Crystal record: AgMg2GaO4 (I-42m)

AgMg2GaO4 was modelled from AgZn2GaO4 (I-42m) by replacing Zn by Mg.

How was it computed?
The geometry is from r2SCAN (our DFT code, 500 eV cutoff) under symmetry constraints. Single-point runs followed with the hybrid HSE06 (VASP) and PBEsol+SOC (VASP). Values from PBEsol (our DFT code) follow a separate relaxation.

Computing times, on virtual CPUs of a shared AMD EPYC server
Method | k-points | One run
r2SCAN (our DFT code) | 10×10×10 | 1.8 min on 1 CPU
PBEsol (our DFT code) | 10×10×10 | 67 s on 1 CPU
PBEsol+SOC (VASP) | 10×10×10 | not given
LAK (VASP) | 10×10×10 | not given
MS1 (VASP) | 10×10×10 | not given
HISS (our DFT code) | 10×10×10 | 58 s on 12 CPUs
HSE06 (VASP) | 5×5×5 | not given
One run is the wall time to compute the 8-atom cell from scratch, at fixed geometry with those k-points, plus any analysis of its bands, orbitals and charges, which differs between methods.

Where are the atoms?
{"space_group": "I-42m (No. 121)", "abc_angstrom": [4.832, 4.832, 8.651], "angles": [90, 90, 90], "sites": [["O", "8i", 0.2909, 0.2909, 0.1361], ["Mg", "4d", 0, 0.5, 0.25], ["Ga", "2b", 0, 0, 0.5], ["Ag", "2a", 0, 0, 0]]}

Mg has 4 O at 1.99 Å; Ga has 4 O at 1.85 Å; Ag has 4 O at 2.31 Å.

What does the calculation predict?
Property | Method and value
Band gap (eV) | r2SCAN gives 1.37, HSE06 gives 2.44, PBEsol gives 0.78, PBEsol+SOC gives 0.75
Formation energy (eV/atom) | r2SCAN gives −2.086, PBEsol gives −1.917
Volume per atom (Å³) | r2SCAN gives 12.63, PBEsol gives 12.61
Bulk modulus (GPa) | PBEsol gives 119
Harmonic-mean electron mass (m_e) | r2SCAN gives 0.307, PBEsol gives 0.272
Harmonic-mean hole mass (m_e) | r2SCAN gives 2.32, PBEsol gives 2.25
Shear modulus (GPa) | PBEsol gives 35

In r2SCAN the gap is indirect; the valence edge is mainly O p and Ag d. The hybrid HISS in our DFT code disagrees on the band gap, giving 3.33 eV.

What is known of its stability?
At 0 K, r2SCAN finds no imaginary vibration at the zone centre.